Relaxed structures: La3Ni4Si2

Films of La3Ni4Si2 with (010) faces were cut to different thicknesses. Each has the bulk's composition, and bare surfaces. Indices refer to the conventional cell of the ordered crystal (C2/m). The in-plane lattice was held at the bulk's, and all atoms relaxed.

La3Ni4Si2 (C2/m), relaxed in PBEsol:
{"group": "C2/m", "cell": {"a": 11.105, "b": 4.008, "c": 8.277, "beta": 112.22}, "sites": [["La", "2a", 0, 0, 0], ["La", "4i", 0.1249, 0.5, 0.6932], ["Ni", "4i", 0.1661, 0, 0.4384], ["Ni", "4i", 0.2219, 0.5, 0.065], ["Si", "4i", 0.1542, 0.5, 0.3026]]}

La3Ni4Si2 (C2/m), relaxed in r2SCAN+rVV10:
{"group": "C2/m", "cell": {"a": 11.253, "b": 4.031, "c": 8.306, "beta": 112.23}, "sites": [["La", "2a", 0, 0, 0], ["La", "4i", 0.1251, 0.5, 0.6946], ["Ni", "4i", 0.1685, 0, 0.4387], ["Ni", "4i", 0.2219, 0.5, 0.065], ["Si", "4i", 0.1547, 0.5, 0.3034]]}

The (010) surface of La3Ni4Si2 (C2/m), 4.0 Å film, relaxed in r2SCAN:
18
Lattice="11.2313 0.062 0 -3.0511 7.7593 0 0 0 15.002" pbc="T T F"
La 0.113 3.278 6.091
La 8.068 4.543 6.091
Si 8.83 1.457 6.607
Si -0.65 6.364 6.607
La 4.09 3.911 6.784
Ni 6.623 0.809 6.876
Ni 1.557 7.013 6.876
Ni 2.278 0.872 7.06
Ni 5.902 6.95 7.06
Ni 1.812 3.039 7.942
Ni 6.368 4.782 7.942
Ni 8.698 3.164 8.126
Ni -0.518 4.657 8.126
La 0 0 8.218
Si 6.492 2.515 8.395
Si 1.689 5.306 8.395
La 3.978 0.633 8.911
La 4.203 7.189 8.911

The (010) surface of La3Ni4Si2 (C2/m), 4.0 Å film, relaxed in PBEsol:
18
Lattice="11.0589 -0.0031 0 -3.0489 7.6949 0 0 0 15.002" pbc="T T F"
La 0.096 3.274 6.122
La 7.914 4.418 6.122
Si 8.693 1.384 6.596
Si -0.683 6.308 6.596
Ni 6.477 0.806 6.839
La 4.005 3.846 6.827
Ni 1.533 6.886 6.839
Ni 2.268 0.882 6.998
Ni 5.742 6.809 6.998
Ni 1.737 2.963 8.004
Ni 6.273 4.728 8.004
La 0 0 8.175
Ni 8.587 3.037 8.163
Ni -0.577 4.655 8.163
Si 6.371 2.459 8.406
Si 1.639 5.233 8.406
La 3.909 0.572 8.88
La 4.101 7.12 8.88

The (010) surface of La3Ni4Si2 (C2/m), 4.0 Å film, relaxed in r2SCAN+rVV10:
18
Lattice="11.1765 0.05 0 -3.0443 7.7278 0 0 0 15.002" pbc="T T F"
La 0.118 3.257 6.076
La 8.014 4.521 6.076
Si 8.788 1.442 6.59
Si -0.656 6.336 6.59
La 4.066 3.889 6.79
Ni 6.591 0.796 6.889
Ni 1.541 6.982 6.889
Ni 2.281 0.871 7.05
Ni 5.851 6.907 7.05
Ni 1.785 3.018 7.952
Ni 6.347 4.76 7.952
Ni 8.652 3.143 8.113
Ni -0.52 4.635 8.113
La 0 0 8.212
Si 6.455 2.497 8.412
Si 1.678 5.28 8.412
La 3.948 0.632 8.926
La 4.184 7.146 8.926

The (010) surface of La3Ni4Si2 (C2/m), 6.0 Å film, relaxed in r2SCAN:
27
Lattice="11.2313 0.062 0 -3.0511 7.7593 0 0 0 17.004" pbc="T T F"
La 0.211 3.266 6.368
La 7.969 4.556 6.368
Si 9.055 1.369 6.568
La 4.09 3.911 6.552
Si -0.875 6.453 6.568
Ni 2.163 1.023 6.727
Ni 6.872 1.928 6.665
Ni 1.308 5.894 6.665
Ni 6.017 6.798 6.727
La 0 0 8.502
La 4.034 0.401 8.502
Ni 2.244 2.618 8.502
Ni 8.917 2.727 8.502
Si 6.42 2.991 8.502
Si 1.76 4.831 8.502
Ni -0.737 5.095 8.502
Ni 5.936 5.203 8.502
La 4.147 7.42 8.502
Ni 2.163 1.023 10.277
Ni 6.872 1.928 10.339
Ni 1.308 5.894 10.339
Ni 6.017 6.798 10.277
Si 9.055 1.369 10.436
Si -0.875 6.453 10.436
La 4.09 3.911 10.452
La 0.211 3.266 10.636
La 7.969 4.556 10.636

The (010) surface of La3Ni4Si2 (C2/m), 6.0 Å film, relaxed in PBEsol:
27
Lattice="11.0589 -0.0031 0 -3.0489 7.6949 0 0 0 17.004" pbc="T T F"
La 0.167 3.254 6.407
La 7.843 4.438 6.407
Si 8.843 1.306 6.585
Ni 6.634 1.795 6.641
La 4.005 3.846 6.59
Ni 1.376 5.896 6.641
Si -0.833 6.386 6.585
Ni 2.101 1.006 6.734
Ni 5.909 6.686 6.734
La 0 0 8.502
La 3.99 0.406 8.502
Ni 2.159 2.604 8.502
Ni 8.856 2.675 8.502
Si 6.321 2.868 8.502
Si 1.689 4.824 8.502
Ni -0.846 5.017 8.502
Ni 5.851 5.087 8.502
La 4.02 7.285 8.502
Ni 2.101 1.006 10.27
Ni 5.909 6.686 10.27
Si 8.843 1.306 10.419
Ni 6.634 1.795 10.363
La 4.005 3.846 10.414
Ni 1.376 5.896 10.363
Si -0.833 6.386 10.419
La 0.167 3.254 10.597
La 7.843 4.438 10.597

The (010) surface of La3Ni4Si2 (C2/m), 6.0 Å film, relaxed in r2SCAN+rVV10:
27
Lattice="11.1765 0.05 0 -3.0443 7.7278 0 0 0 17.004" pbc="T T F"
La 0.202 3.254 6.37
La 7.93 4.524 6.37
La 4.066 3.889 6.546
Si 8.995 1.348 6.565
Si -0.863 6.43 6.565
Ni 2.149 1.028 6.724
Ni 6.807 1.888 6.665
Ni 1.325 5.89 6.665
Ni 5.983 6.75 6.724
La 0 0 8.502
La 4.023 0.411 8.502
Ni 2.22 2.607 8.502
Ni 8.876 2.704 8.502
Si 6.385 2.959 8.502
Si 1.747 4.819 8.502
Ni -0.744 5.074 8.502
Ni 5.912 5.17 8.502
La 4.109 7.366 8.502
Ni 2.149 1.028 10.28
Ni 6.807 1.888 10.339
Ni 1.325 5.89 10.339
Ni 5.983 6.75 10.28
Si 8.995 1.348 10.439
Si -0.863 6.43 10.439
La 4.066 3.889 10.458
La 0.202 3.254 10.634
La 7.93 4.524 10.634

The (010) surface of La3Ni4Si2 (C2/m), 8.0 Å film, relaxed in r2SCAN:
36
Lattice="11.2313 0.062 0 -3.0511 7.7593 0 0 0 19.006" pbc="T T F"
Si 8.931 1.388 6.402
La 0.168 3.382 6.4
La 8.013 4.439 6.4
Si -0.751 6.434 6.402
La 4.09 3.911 6.587
Ni 2.072 0.995 6.689
Ni 6.725 1.969 6.668
Ni 1.455 5.852 6.668
Ni 6.108 6.826 6.689
La 0 0 8.315
La 4.031 0.539 8.388
La 4.15 7.282 8.388
Ni 8.558 2.271 8.526
Ni 2.09 2.631 8.452
Ni 6.09 5.19 8.452
Ni -0.378 5.55 8.526
Si 6.296 2.9 8.601
Si 1.884 4.921 8.601
Si 9.025 1.073 10.405
Si -0.845 6.749 10.405
Ni 6.764 1.702 10.48
Ni 1.417 6.12 10.48
Ni 2 1.279 10.554
La 0.06 3.371 10.618
La 8.121 4.45 10.618
Ni 6.18 6.542 10.554
La 4.09 3.911 10.691
Ni 8.596 2.004 12.338
Ni 2.018 2.915 12.317
Ni 6.162 4.906 12.317
Ni -0.416 5.817 12.338
La 0 0 12.419
La 3.922 0.528 12.606
Si 6.39 2.585 12.604
Si 1.79 5.236 12.604
La 4.258 7.293 12.606

The (010) surface of La3Ni4Si2 (C2/m), 8.0 Å film, relaxed in PBEsol:
36
Lattice="11.0589 -0.0031 0 -3.0489 7.6949 0 0 0 19.006" pbc="T T F"
Si 8.783 1.297 6.418
Si -0.773 6.395 6.418
La 0.138 3.344 6.45
La 7.872 4.348 6.45
La 4.005 3.846 6.639
Ni 2.034 1.005 6.702
Ni 6.578 1.865 6.678
Ni 1.432 5.827 6.678
Ni 5.976 6.687 6.702
La 0 0 8.345
La 3.986 0.499 8.409
La 4.024 7.193 8.409
Ni 8.481 2.251 8.51
Ni 2.043 2.604 8.479
Ni 5.967 5.088 8.479
Ni -0.471 5.441 8.51
Si 6.194 2.808 8.616
Si 1.816 4.883 8.616
Si 8.87 1.034 10.39
Si -0.86 6.657 10.39
Ni 1.962 1.242 10.527
Ni 6.583 1.592 10.496
Ni 1.427 6.1 10.496
Ni 6.048 6.45 10.527
La 0.019 3.347 10.597
La 7.991 4.345 10.597
La 4.005 3.846 10.661
Ni 8.485 1.978 12.328
Ni 1.971 2.841 12.305
Ni 6.039 4.851 12.305
Ni -0.475 5.714 12.328
La 0 0 12.367
La 3.867 0.502 12.556
Si 6.281 2.546 12.588
Si 1.729 5.146 12.588
La 4.143 7.19 12.556

The (010) surface of La3Ni4Si2 (C2/m), 8.0 Å film, relaxed in r2SCAN+rVV10:
36
Lattice="11.1765 0.05 0 -3.0443 7.7278 0 0 0 19.006" pbc="T T F"
Si 8.879 1.361 6.401
La 0.158 3.361 6.41
La 7.974 4.417 6.41
Si -0.747 6.417 6.401
La 4.066 3.889 6.583
Ni 2.066 1.006 6.693
Ni 6.674 1.934 6.676
Ni 1.458 5.844 6.676
Ni 6.067 6.771 6.693
La 0 0 8.322
La 4.022 0.535 8.396
La 4.11 7.243 8.396
Ni 8.528 2.261 8.52
Ni 2.075 2.617 8.465
Ni 6.057 5.161 8.465
Ni -0.396 5.517 8.52
Si 6.266 2.877 8.605
Si 1.867 4.901 8.605
Si 8.977 1.062 10.401
Si -0.845 6.716 10.401
Ni 1.991 1.272 10.541
Ni 6.715 1.678 10.486
Ni 1.417 6.1 10.486
Ni 6.141 6.506 10.541
La 0.044 3.354 10.61
La 8.088 4.424 10.61
La 4.066 3.889 10.684
Ni 8.568 2.005 12.33
Ni 2.001 2.882 12.313
Ni 6.132 4.895 12.313
Ni -0.436 5.773 12.33
La 0 0 12.423
La 3.908 0.528 12.596
Si 6.363 2.578 12.605
Si 1.769 5.2 12.605
La 4.224 7.25 12.596
